K2NaLiS2 (P-4m2)

The starting structure is a calculated one from the Open Quantum Materials Database.

Method
Structure relaxed by PBEsol in the program Quantum ESPRESSO. Also run on that structure: the hybrid HSE06 (VASP). Relaxed separately: the machine-learned potential PET-MAD-S 1.6 and r2SCAN (VASP).

Computing times, on virtual CPUs of a shared Intel Xeon server
Method | k-points | One run
PBEsol (Quantum ESPRESSO) | 6×6×4 | 2.8 min on 1 CPU
r2SCAN (VASP) | 6×6×4 | not given
LC-ωPBE (VASP) | 3×3×2 | not given
HSE06 (VASP) | 3×3×2 | not given
PET-MAD-S 1.6 | n/a | under 1 s on 1 CPU
One run is the wall time to compute the 6-atom cell from scratch, at fixed geometry with those k-points, plus any analysis of its bands, orbitals and charges, which differs between methods.

The formation energy's elemental references include the S8 molecule.

Properties
Band gap (eV): PBEsol gives 2.81, HSE06 gives 3.98, r2SCAN gives 3.45
Formation energy (eV/atom): PBEsol gives −1.150, PET-MAD-S 1.6 gives −1.363, r2SCAN gives −1.342
Volume per atom (Å³): PBEsol gives 23.27, PET-MAD-S 1.6 gives 23.79, r2SCAN gives 23.82
Mean static permittivity: PBEsol gives 9.8
Bulk modulus (GPa): PBEsol gives 28, PET-MAD-S 1.6 gives 28
Harmonic-mean electron mass (m_e): PBEsol gives 0.308, r2SCAN gives 0.339
Mean electronic permittivity: PBEsol gives 3.65
Shear modulus (GPa): PBEsol gives 15, PET-MAD-S 1.6 gives 14
Debye temperature from elasticity (K): PBEsol gives 315, PET-MAD-S 1.6 gives 310

In PBEsol the gap is nearly direct; the valence edge is mainly S p; the conduction edge is mainly K s and S s. LC-ωPBE typically makes a semiconductor's gap 4.5 eV too wide. The hybrid LC-ωPBE in the program VASP disagrees on the band gap, giving 9.05 eV. AK13 in the program VASP disagrees on the band gap, giving 6.44 eV.

Stability
At 0 K, PBEsol finds no imaginary vibration at the zone centre.

Structure
Tetragonal, P-4m2 (No. 115), with a = 4.420 Å, c = 7.148 Å
Li 1b (1/2, 1/2, 0)
Na 1a (0, 0, 0)
S 2g (1/2, 0, 0.208)
K 2g (0, 1/2, 0.348)